Relaxed structures: GeSiO4

A uniaxial stress strained GeSiO4 along [001]. Positive strain is tensile. Indices refer to the conventional cell of the ordered crystal (Cmmm). On the tetragonal axes of the simpler crystal in which Si and Ge aren't told apart, [001] is of the type <001>. The atoms and the rest of the lattice relaxed, so that the only stress is the imposed one.

GeSiO4 (Cmmm), -2% uniaxial strain along [001], relaxed in PBEsol (GPAW):
{"group": "Cmmm", "cell": {"a": 6.131, "b": 6.174, "c": 2.739}, "sites": [["Ge", "2a", 0, 0, 0], ["O", "4h", 0.2032, 0, 0.5], ["O", "4i", 0, 0.3142, 0], ["Si", "2c", 0, 0.5, 0.5]]}

GeSiO4 (Cmmm), -1% uniaxial strain along [001], relaxed in PBEsol (GPAW):
{"group": "Cmmm", "cell": {"a": 6.107, "b": 6.157, "c": 2.767}, "sites": [["Ge", "2a", 0, 0, 0], ["O", "4h", 0.2032, 0, 0.5], ["O", "4i", 0, 0.314, 0], ["Si", "2c", 0, 0.5, 0.5]]}

GeSiO4 (Cmmm), +1% uniaxial strain along [001], relaxed in PBEsol (GPAW):
{"group": "Cmmm", "cell": {"a": 6.061, "b": 6.124, "c": 2.823}, "sites": [["Ge", "2a", 0, 0, 0], ["O", "4h", 0.2033, 0, 0.5], ["O", "4i", 0, 0.3137, 0], ["Si", "2c", 0, 0.5, 0.5]]}

GeSiO4 (Cmmm), +2% uniaxial strain along [001], relaxed in PBEsol (GPAW):
{"group": "Cmmm", "cell": {"a": 6.039, "b": 6.108, "c": 2.851}, "sites": [["Ge", "2a", 0, 0, 0], ["O", "4h", 0.2033, 0, 0.5], ["O", "4i", 0, 0.3135, 0], ["Si", "2c", 0, 0.5, 0.5]]}

GeSiO4 (Cmmm), +2% uniaxial strain along [001], other dimensions held, relaxed in PBEsol (GPAW):
{"group": "Cmmm", "cell": {"a": 6.084, "b": 6.141, "c": 2.851}, "sites": [["Ge", "2a", 0, 0, 0], ["O", "4h", 0.2029, 0, 0.5], ["O", "4i", 0, 0.314, 0], ["Si", "2c", 0, 0.5, 0.5]]}
